Relaxed structures: ZrSiC2

In ZrSiC2, one Zr atom in 7 was replaced by Nb or Hf. All runs used one cell of 28 atoms, in which the atoms and the lattice relaxed.

Nb substituting for Zr in ZrSiC2 (R3m), 1 in 7, relaxed in PBEsol (VASP):
{"group": "R3", "cell": {"a": 8.655, "c": 16.837}, "sites": [["C", "3a", 0, 0, 0.5106], ["C", "3a", 0, 0, 0.9945], ["C", "9b", 0.0447, 0.8197, 0.1777], ["C", "9b", 0.0454, 0.8085, 0.6566], ["C", "9b", 0.142, 0.4282, 0.9904], ["C", "9b", 0.1472, 0.4277, 0.512], ["Nb", "3a", 0, 0, 0.1239], ["Si", "3a", 0, 0, 0.6233], ["Si", "9b", 0.0473, 0.8106, 0.2914], ["Si", "9b", 0.1435, 0.4274, 0.6246], ["Zr", "9b", 0.0522, 0.811, 0.7899], ["Zr", "9b", 0.1418, 0.4264, 0.1234]]}

Hf substituting for Zr in ZrSiC2 (R3m), 1 in 7, relaxed in PBEsol (VASP):
{"group": "R3", "cell": {"a": 8.693, "c": 16.856}, "sites": [["C", "3a", 0, 0, 0.5115], ["C", "3a", 0, 0, 0.9922], ["C", "9b", 0.0472, 0.8093, 0.6573], ["C", "9b", 0.0473, 0.8105, 0.1779], ["C", "9b", 0.1428, 0.4287, 0.9906], ["C", "9b", 0.1433, 0.4287, 0.512], ["Hf", "3a", 0, 0, 0.1239], ["Si", "3a", 0, 0, 0.6239], ["Si", "9b", 0.0476, 0.8097, 0.2903], ["Si", "9b", 0.1429, 0.4284, 0.6243], ["Zr", "9b", 0.048, 0.8097, 0.7902], ["Zr", "9b", 0.1426, 0.4283, 0.1235]]}
